Relaxed structures: Pb2ZrTiO6

Biaxial strain was applied to Pb2ZrTiO6 in the (100) plane. Positive strain is tensile. Indices refer to the conventional cell of the ordered crystal (I4mm). On the tetragonal axes of the simpler crystal in which Ti and Zr aren't told apart, (100) is of the type {110}. The atoms and the rest of the lattice relaxed, so that the only stress is the imposed one.

Pb2ZrTiO6 (I4mm), -2% biaxial strain in the (100) plane, relaxed in PBEsol (VASP):
{"group": "Imm2", "cell": {"a": 5.556, "b": 5.756, "c": 8.132}, "sites": [["O", "2a", 0, 0, 0.4951], ["O", "2a", 0, 0, 0.9789], ["O", "8e", 0.2436, 0.2415, 0.7504], ["Pb", "2b", 0, 0.5, 0.4451], ["Pb", "2b", 0, 0.5, 0.9482], ["Ti", "2a", 0, 0, 0.7211], ["Zr", "2a", 0, 0, 0.2197]]}

Pb2ZrTiO6 (I4mm), -1% biaxial strain in the (100) plane, relaxed in PBEsol (VASP):
{"group": "Imm2", "cell": {"a": 5.613, "b": 5.711, "c": 8.215}, "sites": [["O", "2a", 0, 0, 0.0196], ["O", "2a", 0, 0, 0.5034], ["O", "8e", 0.2431, 0.2421, 0.2484], ["Pb", "2b", 0, 0.5, 0.0552], ["Pb", "2b", 0, 0.5, 0.5566], ["Ti", "2a", 0, 0, 0.2802], ["Zr", "2a", 0, 0, 0.7817]]}

Pb2ZrTiO6 (I4mm), +1% biaxial strain in the (100) plane, relaxed in PBEsol (VASP):
{"group": "Imm2", "cell": {"a": 5.629, "b": 5.726, "c": 8.38}, "sites": [["O", "2a", 0, 0, 0.5004], ["O", "2a", 0, 0, 0.9836], ["O", "8e", 0.2431, 0.2423, 0.7536], ["Pb", "2b", 0, 0.5, 0.4385], ["Pb", "2b", 0, 0.5, 0.9397], ["Ti", "2a", 0, 0, 0.7175], ["Zr", "2a", 0, 0, 0.2156]]}

Pb2ZrTiO6 (I4mm), +2% biaxial strain in the (100) plane, relaxed in PBEsol (VASP):
{"group": "Imm2", "cell": {"a": 5.592, "b": 5.783, "c": 8.463}, "sites": [["O", "2a", 0, 0, 0.5025], ["O", "2a", 0, 0, 0.9853], ["O", "8e", 0.2436, 0.2421, 0.7544], ["Pb", "2b", 0, 0.5, 0.4357], ["Pb", "2b", 0, 0.5, 0.9377], ["Ti", "2a", 0, 0, 0.7166], ["Zr", "2a", 0, 0, 0.2143]]}

Pb2ZrTiO6 (I4mm), +2% biaxial strain in the (100) plane, other dimensions held, relaxed in PBEsol (VASP):
{"group": "Imm2", "cell": {"a": 5.669, "b": 5.783, "c": 8.463}, "sites": [["O", "2a", 0, 0, 0.5038], ["O", "2a", 0, 0, 0.986], ["O", "8e", 0.2434, 0.2426, 0.7546], ["Pb", "2b", 0, 0.5, 0.4342], ["Pb", "2b", 0, 0.5, 0.9354], ["Ti", "2a", 0, 0, 0.7173], ["Zr", "2a", 0, 0, 0.2147]]}
